Relaxed structures: LaScAl2O6

In LaScAl2O6, every La atom was replaced by Y, Lu or Bi. Each began in the structure of LaScAl2O6, and the atoms and the lattice relaxed within its symmetry.

LuScAl2O6 (I-42m), held on the lattice of LaScAl2O6, relaxed in PBEsol:
{"group": "I-42m", "cell": {"a": 5.211, "c": 7.439}, "sites": [["Al", "4d", 0, 0.5, 0.25], ["Lu", "2b", 0, 0, 0.5], ["O", "4c", 0, 0.5, 0], ["O", "8i", 0.1766, 0.1766, 0.7601], ["Sc", "2a", 0, 0, 0]]}
